Relaxed structures: Be2Zn3CdSe2Te4

A uniaxial stress strained Be2Zn3CdSe2Te4 along [100]. Positive strain is tensile. Indices refer to the conventional cell of the ordered crystal (C2). The atoms and the rest of the lattice relaxed, so that the only stress is the imposed one.

Be2Zn3CdSe2Te4 (C2), relaxed in HSE06:
{"group": "C2", "cell": {"a": 5.867, "b": 17.866, "c": 5.867, "beta": 90.36}, "sites": [["Be", "2a", 0, 0.1569, 0], ["Be", "2b", 0, 0.6573, 0.5], ["Cd", "2b", 0, 0.3303, 0.5], ["Se", "4c", 0.25, 0.093, 0.2537], ["Te", "4c", 0.2388, 0.9248, 0.7627], ["Te", "4c", 0.2424, 0.7313, 0.2418], ["Zn", "2a", 0, 0.5157, 0], ["Zn", "2a", 0, 0.8275, 0], ["Zn", "2b", 0, 0.0142, 0.5]]}

Be2Zn3CdSe2Te4 (C2), -2% uniaxial strain along [100], relaxed in HSE06:
{"group": "C2", "cell": {"a": 5.75, "b": 17.992, "c": 5.907, "beta": 90.38}, "sites": [["Be", "2a", 0, 0.1568, 0], ["Be", "2b", 0, 0.6574, 0.5], ["Cd", "2b", 0, 0.3304, 0.5], ["Se", "4c", 0.25, 0.093, 0.2536], ["Te", "4c", 0.2386, 0.9247, 0.7626], ["Te", "4c", 0.2425, 0.7314, 0.2419], ["Zn", "2a", 0, 0.5156, 0], ["Zn", "2a", 0, 0.8275, 0], ["Zn", "2b", 0, 0.0141, 0.5]]}

Be2Zn3CdSe2Te4 (C2), -2% uniaxial strain along [100], relaxed in PBEsol:
{"group": "C2", "cell": {"a": 5.703, "b": 17.765, "c": 5.86, "beta": 90.34}, "sites": [["Be", "2a", 0, 0.1563, 0], ["Be", "2b", 0, 0.6572, 0.5], ["Cd", "2b", 0, 0.3306, 0.5], ["Se", "4c", 0.2499, 0.0926, 0.2539], ["Te", "4c", 0.2381, 0.925, 0.7634], ["Te", "4c", 0.2421, 0.7317, 0.2412], ["Zn", "2a", 0, 0.5157, 0], ["Zn", "2a", 0, 0.8277, 0], ["Zn", "2b", 0, 0.0139, 0.5]]}

Be2Zn3CdSe2Te4 (C2), -2% uniaxial strain along [100], relaxed in r2SCAN:
{"group": "C2", "cell": {"a": 5.75, "b": 17.918, "c": 5.907, "beta": 90.31}, "sites": [["Be", "2a", 0, 0.1565, 0], ["Be", "2b", 0, 0.6571, 0.5], ["Cd", "2b", 0, 0.3307, 0.5], ["Se", "4c", 0.25, 0.5921, 0.746], ["Te", "4c", 0.2382, 0.9251, 0.7631], ["Te", "4c", 0.2419, 0.732, 0.2411], ["Zn", "2a", 0, 0.5154, 0], ["Zn", "2a", 0, 0.8279, 0], ["Zn", "2b", 0, 0.0138, 0.5]]}

Be2Zn3CdSe2Te4 (C2), -1% uniaxial strain along [100], relaxed in HSE06:
{"group": "C2", "cell": {"a": 5.808, "b": 17.928, "c": 5.887, "beta": 90.37}, "sites": [["Be", "2a", 0, 0.1569, 0], ["Be", "2b", 0, 0.6573, 0.5], ["Cd", "2b", 0, 0.3303, 0.5], ["Se", "4c", 0.25, 0.093, 0.2536], ["Te", "4c", 0.2387, 0.9248, 0.7626], ["Te", "4c", 0.2425, 0.7313, 0.2418], ["Zn", "2a", 0, 0.5156, 0], ["Zn", "2a", 0, 0.8275, 0], ["Zn", "2b", 0, 0.0142, 0.5]]}

Be2Zn3CdSe2Te4 (C2), -1% uniaxial strain along [100], relaxed in PBEsol:
{"group": "C2", "cell": {"a": 5.761, "b": 17.699, "c": 5.839, "beta": 90.34}, "sites": [["Be", "2a", 0, 0.1563, 0], ["Be", "2b", 0, 0.6571, 0.5], ["Cd", "2b", 0, 0.3306, 0.5], ["Se", "4c", 0.2499, 0.0926, 0.254], ["Te", "4c", 0.2383, 0.925, 0.7634], ["Te", "4c", 0.242, 0.7317, 0.2412], ["Zn", "2a", 0, 0.5157, 0], ["Zn", "2a", 0, 0.8277, 0], ["Zn", "2b", 0, 0.0139, 0.5]]}

Be2Zn3CdSe2Te4 (C2), -1% uniaxial strain along [100], relaxed in r2SCAN:
{"group": "C2", "cell": {"a": 5.809, "b": 17.853, "c": 5.887, "beta": 90.31}, "sites": [["Be", "2a", 0, 0.1566, 0], ["Be", "2b", 0, 0.657, 0.5], ["Cd", "2b", 0, 0.3307, 0.5], ["Se", "4c", 0.25, 0.5921, 0.7459], ["Te", "4c", 0.2383, 0.9252, 0.7631], ["Te", "4c", 0.2418, 0.732, 0.2411], ["Zn", "2a", 0, 0.5154, 0], ["Zn", "2a", 0, 0.8279, 0], ["Zn", "2b", 0, 0.0138, 0.5]]}

Be2Zn3CdSe2Te4 (C2), +1% uniaxial strain along [100], relaxed in HSE06:
{"group": "C2", "cell": {"a": 5.926, "b": 17.805, "c": 5.848, "beta": 90.35}, "sites": [["Be", "2a", 0, 0.1569, 0], ["Be", "2b", 0, 0.6572, 0.5], ["Cd", "2b", 0, 0.3303, 0.5], ["Se", "4c", 0.25, 0.593, 0.7463], ["Te", "4c", 0.2389, 0.9248, 0.7627], ["Te", "4c", 0.2423, 0.7313, 0.2417], ["Zn", "2a", 0, 0.5156, 0], ["Zn", "2a", 0, 0.8275, 0], ["Zn", "2b", 0, 0.0143, 0.5]]}

Be2Zn3CdSe2Te4 (C2), +1% uniaxial strain along [100], relaxed in PBEsol:
{"group": "C2", "cell": {"a": 5.878, "b": 17.57, "c": 5.8, "beta": 90.33}, "sites": [["Be", "2a", 0, 0.1564, 0], ["Be", "2b", 0, 0.657, 0.5], ["Cd", "2b", 0, 0.3306, 0.5], ["Se", "4c", 0.25, 0.0926, 0.254], ["Te", "4c", 0.2384, 0.925, 0.7635], ["Te", "4c", 0.2419, 0.7316, 0.2411], ["Zn", "2a", 0, 0.5157, 0], ["Zn", "2a", 0, 0.8277, 0], ["Zn", "2b", 0, 0.014, 0.5]]}

Be2Zn3CdSe2Te4 (C2), +1% uniaxial strain along [100], relaxed in r2SCAN:
{"group": "C2", "cell": {"a": 5.926, "b": 17.728, "c": 5.848, "beta": 90.3}, "sites": [["Be", "2a", 0, 0.1566, 0], ["Be", "2b", 0, 0.6569, 0.5], ["Cd", "2b", 0, 0.3306, 0.5], ["Se", "4c", 0.2499, 0.5921, 0.7458], ["Te", "4c", 0.2384, 0.9252, 0.7632], ["Te", "4c", 0.2417, 0.7319, 0.241], ["Zn", "2a", 0, 0.5154, 0], ["Zn", "2a", 0, 0.828, 0], ["Zn", "2b", 0, 0.0139, 0.5]]}

Be2Zn3CdSe2Te4 (C2), +2% uniaxial strain along [100], relaxed in HSE06:
{"group": "C2", "cell": {"a": 5.984, "b": 17.746, "c": 5.829, "beta": 90.34}, "sites": [["Be", "2a", 0, 0.157, 0], ["Be", "2b", 0, 0.6572, 0.5], ["Cd", "2b", 0, 0.3302, 0.5], ["Se", "4c", 0.2499, 0.593, 0.7462], ["Te", "4c", 0.239, 0.9248, 0.7627], ["Te", "4c", 0.2423, 0.7313, 0.2417], ["Zn", "2a", 0, 0.5156, 0], ["Zn", "2a", 0, 0.8275, 0], ["Zn", "2b", 0, 0.0143, 0.5]]}

Be2Zn3CdSe2Te4 (C2), +2% uniaxial strain along [100], relaxed in PBEsol:
{"group": "C2", "cell": {"a": 5.936, "b": 17.508, "c": 5.781, "beta": 90.32}, "sites": [["Be", "2a", 0, 0.1564, 0], ["Be", "2b", 0, 0.6569, 0.5], ["Cd", "2b", 0, 0.3306, 0.5], ["Se", "4c", 0.25, 0.5926, 0.7459], ["Te", "4c", 0.2385, 0.9251, 0.7635], ["Te", "4c", 0.2419, 0.7316, 0.2411], ["Zn", "2a", 0, 0.5157, 0], ["Zn", "2a", 0, 0.8277, 0], ["Zn", "2b", 0, 0.0141, 0.5]]}

Be2Zn3CdSe2Te4 (C2), +2% uniaxial strain along [100], relaxed in r2SCAN:
{"group": "C2", "cell": {"a": 5.985, "b": 17.668, "c": 5.829, "beta": 90.29}, "sites": [["Be", "2a", 0, 0.1567, 0], ["Be", "2b", 0, 0.6569, 0.5], ["Cd", "2b", 0, 0.3306, 0.5], ["Se", "4c", 0.2499, 0.5921, 0.7458], ["Te", "4c", 0.2385, 0.9252, 0.7632], ["Te", "4c", 0.2416, 0.7319, 0.241], ["Zn", "2a", 0, 0.5154, 0], ["Zn", "2a", 0, 0.828, 0], ["Zn", "2b", 0, 0.014, 0.5]]}

Be2Zn3CdSe2Te4 (C2), +2% uniaxial strain along [100], other dimensions held, relaxed in HSE06:
{"group": "C2", "cell": {"a": 5.984, "b": 17.866, "c": 5.867, "beta": 90.36}, "sites": [["Be", "2a", 0, 0.1571, 0], ["Be", "2b", 0, 0.6573, 0.5], ["Cd", "2b", 0, 0.3302, 0.5], ["Se", "4c", 0.2499, 0.5929, 0.7463], ["Te", "4c", 0.2391, 0.9248, 0.7624], ["Te", "4c", 0.2422, 0.7314, 0.2417], ["Zn", "2a", 0, 0.5154, 0], ["Zn", "2a", 0, 0.8277, 0], ["Zn", "2b", 0, 0.0142, 0.5]]}

Be2Zn3CdSe2Te4 (C2), +2% uniaxial strain along [100], other dimensions held, relaxed in PBEsol:
{"group": "C2", "cell": {"a": 5.936, "b": 17.634, "c": 5.819, "beta": 90.34}, "sites": [["Be", "2a", 0, 0.1566, 0], ["Be", "2b", 0, 0.657, 0.5], ["Cd", "2b", 0, 0.3305, 0.5], ["Se", "4c", 0.25, 0.5925, 0.746], ["Te", "4c", 0.2386, 0.925, 0.7632], ["Te", "4c", 0.2418, 0.7318, 0.2412], ["Zn", "2a", 0, 0.5155, 0], ["Zn", "2a", 0, 0.8278, 0], ["Zn", "2b", 0, 0.014, 0.5]]}

Be2Zn3CdSe2Te4 (C2), +2% uniaxial strain along [100], other dimensions held, relaxed in r2SCAN:
{"group": "C2", "cell": {"a": 5.985, "b": 17.791, "c": 5.867, "beta": 90.31}, "sites": [["Be", "2a", 0, 0.1568, 0], ["Be", "2b", 0, 0.657, 0.5], ["Cd", "2b", 0, 0.3306, 0.5], ["Se", "4c", 0.2498, 0.592, 0.7459], ["Te", "4c", 0.2386, 0.9252, 0.7629], ["Te", "4c", 0.2416, 0.732, 0.241], ["Zn", "2a", 0, 0.5152, 0], ["Zn", "2a", 0, 0.8281, 0], ["Zn", "2b", 0, 0.0139, 0.5]]}
